Relaxed structures: Sr3Zn2Sn4

In Sr3Zn2Sn4, one Sn atom in 12 (3-fold site) was replaced by Al, Ge or Sb. All runs used one cell of 27 atoms, in which the atoms and the lattice relaxed.

Sr3Zn2Sn4 (C2/m), relaxed in PBEsol:
{"group": "C2/m", "cell": {"a": 11.955, "b": 4.658, "c": 9.028, "beta": 101.9}, "sites": [["Sn", "4i", 0.0861, 0, 0.396], ["Sn", "4i", 0.206, 0.5, 0.0746], ["Sr", "2a", 0, 0, 0], ["Sr", "4i", 0.1196, 0.5, 0.6963], ["Zn", "4i", 0.2015, 0.5, 0.376]]}

Sr3Zn2Sn4 (C2/m), relaxed in r2SCAN:
{"group": "C2/m", "cell": {"a": 12.112, "b": 4.706, "c": 9.16, "beta": 101.81}, "sites": [["Sn", "4i", 0.0857, 0, 0.3988], ["Sn", "4i", 0.2054, 0.5, 0.0699], ["Sr", "2a", 0, 0, 0], ["Sr", "4i", 0.1233, 0.5, 0.693], ["Zn", "4i", 0.1916, 0.5, 0.3652]]}

Sr3Zn2Sn4 (C2/m), relaxed in HSE06:
{"group": "C2/m", "cell": {"a": 12.174, "b": 4.713, "c": 9.146, "beta": 101.94}, "sites": [["Sn", "4i", 0.0849, 0, 0.3985], ["Sn", "4i", 0.2063, 0.5, 0.0716], ["Sr", "2a", 0, 0, 0], ["Sr", "4i", 0.1191, 0.5, 0.696], ["Zn", "4i", 0.1968, 0.5, 0.3721]]}

Al substituting for Sn (3-fold site) in Sr3Zn2Sn4 (C2/m), 1 in 12, relaxed in PBEsol:
27
Lattice="1.9147 0 -8.8302 5.9327 -7.0132 -0.0379 -5.9327 -7.0132 0.0379" pbc="T T T"
Sn -1.621 -9.255 -8.221
Sn 4.129 -7.013 -8.175
Sn -1.621 -4.771 -8.221
Sr -0.126 -11.681 -6.13
Sr -0.129 -7.013 -6.086
Sr -0.126 -2.345 -6.13
Zn -2.404 -9.354 -5.613
Zn -2.404 -4.673 -5.613
Zn 3.573 -7.013 -5.517
Sn 2.181 -9.342 -5.313
Sn -3.742 -7.013 -5.3
Sn 2.181 -4.684 -5.313
Sn -0.283 -9.366 -3.548
Sn 5.703 -7.013 -3.547
Sn -0.283 -4.661 -3.548
Zn 4.303 -9.326 -3.28
Zn 4.303 -4.7 -3.28
Zn -1.551 -7.013 -3.006
Sr 2.077 -11.7 -2.746
Sr 2.004 -7.013 -2.685
Sr 2.077 -2.326 -2.746
Sn 3.585 -9.346 -0.655
Sn 3.585 -4.68 -0.655
Al -2.392 -7.013 -0.592
Sr 5.884 -7.013 -0.052
Sr 0.003 -9.404 -0.014
Sr 0.003 -4.623 -0.014

Ge substituting for Sn (3-fold site) in Sr3Zn2Sn4 (C2/m), 1 in 12, relaxed in PBEsol:
27
Lattice="1.8368 0 -8.8108 5.9567 -6.9486 0.0194 -5.9567 -6.9486 -0.0194" pbc="T T T"
Sn -1.882 -9.229 -8.176
Sn 4.092 -6.949 -8.157
Sn -1.882 -4.668 -8.176
Sr -0.132 -11.573 -6.173
Sr -0.132 -2.324 -6.173
Sr -0.219 -6.949 -6.097
Zn -2.389 -9.262 -5.494
Zn 3.575 -6.949 -5.503
Zn -2.389 -4.635 -5.494
Sn 2.157 -9.256 -5.362
Sn -3.804 -6.949 -5.441
Sn 2.157 -4.642 -5.362
Sn -0.266 -9.288 -3.526
Sn 5.696 -6.949 -3.547
Sn -0.266 -4.609 -3.526
Zn 4.285 -9.257 -3.284
Zn 4.285 -4.64 -3.284
Zn -1.406 -6.949 -2.81
Sr 2.056 -11.643 -2.684
Sr 2.049 -6.949 -2.701
Sr 2.056 -2.254 -2.684
Sn 3.569 -9.284 -0.657
Sn 3.569 -4.613 -0.657
Ge -2.454 -6.949 -0.506
Sr -0.107 -9.201 -0.074
Sr 5.888 -6.949 -0.085
Sr -0.107 -4.696 -0.074

Sb substituting for Sn (3-fold site) in Sr3Zn2Sn4 (C2/m), 1 in 12, relaxed in PBEsol:
27
Lattice="1.892 0 -8.8459 5.9715 -6.9948 -0.0144 -5.9715 -6.9948 0.0144" pbc="T T T"
Sn 4.13 -6.995 -8.202
Sn -1.9 -9.405 -8.079
Sn -1.9 -4.585 -8.079
Sr -0.09 -6.995 -6.182
Sr -0.078 -11.669 -6.148
Sr -0.078 -2.32 -6.148
Zn 3.631 -6.995 -5.537
Zn -2.307 -9.321 -5.402
Sn 2.24 -9.34 -5.434
Zn -2.307 -4.669 -5.402
Sn 2.24 -4.65 -5.434
Sn -3.751 -6.995 -5.314
Sn -0.201 -9.316 -3.538
Sn 5.7 -6.995 -3.525
Sn -0.201 -4.673 -3.538
Zn 4.349 -9.36 -3.276
Zn -1.592 -6.995 -3.304
Zn 4.349 -4.63 -3.276
Sr 2.015 -11.66 -2.67
Sr 2.084 -6.995 -2.747
Sr 2.015 -2.33 -2.67
Sb -2.504 -6.995 -0.681
Sn 3.567 -9.321 -0.648
Sn 3.567 -4.669 -0.648
Sr -0.119 -9.288 -0.119
Sr -0.119 -4.701 -0.119
Sr 5.934 -6.995 -0.046

Sb substituting for Sn (3-fold site) in Sr3Zn2Sn4 (C2/m), 1 in 12, relaxed in r2SCAN:
27
Lattice="1.937 0 -8.969 6.0779 -7.0418 -0.0222 -6.0779 -7.0418 0.0222" pbc="T T T"
Sn 4.196 -7.042 -8.347
Sn -1.918 -9.469 -8.22
Sn -1.918 -4.614 -8.22
Sr -0.11 -7.042 -6.268
Sr -0.108 -11.75 -6.208
Sr -0.108 -2.334 -6.208
Zn 3.642 -7.042 -5.67
Zn -2.387 -9.393 -5.529
Sn 2.265 -9.402 -5.511
Zn -2.387 -4.691 -5.529
Sn 2.265 -4.681 -5.511
Sn -3.812 -7.042 -5.36
Sn -0.218 -9.373 -3.619
Sn 5.811 -7.042 -3.608
Sn -0.218 -4.711 -3.619
Zn -1.586 -7.042 -3.31
Zn 4.538 -9.416 -3.198
Zn 4.538 -4.668 -3.198
Sr 2.151 -7.042 -2.812
Sr 2.093 -11.722 -2.733
Sr 2.093 -2.361 -2.733
Sb -2.541 -7.042 -0.681
Sn 3.62 -9.375 -0.617
Sn 3.62 -4.708 -0.617
Sr -0.122 -9.361 -0.134
Sr 6.047 -7.042 -0.059
Sr -0.122 -4.722 -0.134

Sb substituting for Sn (3-fold site) in Sr3Zn2Sn4 (C2/m), 1 in 12, relaxed in HSE06:
27
Lattice="1.943 0 -8.9548 6.1112 -7.047 -0.0191 -6.1112 -7.047 0.0191" pbc="T T T"
Sn 4.213 -7.047 -8.322
Sn -1.934 -9.478 -8.197
Sn -1.934 -4.616 -8.197
Sr -0.072 -7.047 -6.267
Sr -0.063 -11.756 -6.226
Sr -0.063 -2.338 -6.226
Zn 3.701 -7.047 -5.618
Zn -2.375 -9.394 -5.481
Sn 2.279 -9.408 -5.493
Zn -2.375 -4.7 -5.481
Sn 2.279 -4.686 -5.493
Sn -3.846 -7.047 -5.357
Sn -0.195 -9.385 -3.608
Sn 5.856 -7.047 -3.595
Sn -0.195 -4.709 -3.608
Zn 4.496 -9.426 -3.272
Zn -1.6 -7.047 -3.32
Zn 4.496 -4.668 -3.272
Sr 2.122 -7.047 -2.78
Sr 2.058 -11.742 -2.703
Sr 2.058 -2.352 -2.703
Sb -2.572 -7.047 -0.67
Sn 3.635 -9.384 -0.63
Sn 3.635 -4.71 -0.63
Sr -0.125 -9.367 -0.135
Sr 6.072 -7.047 -0.058
Sr -0.125 -4.727 -0.135
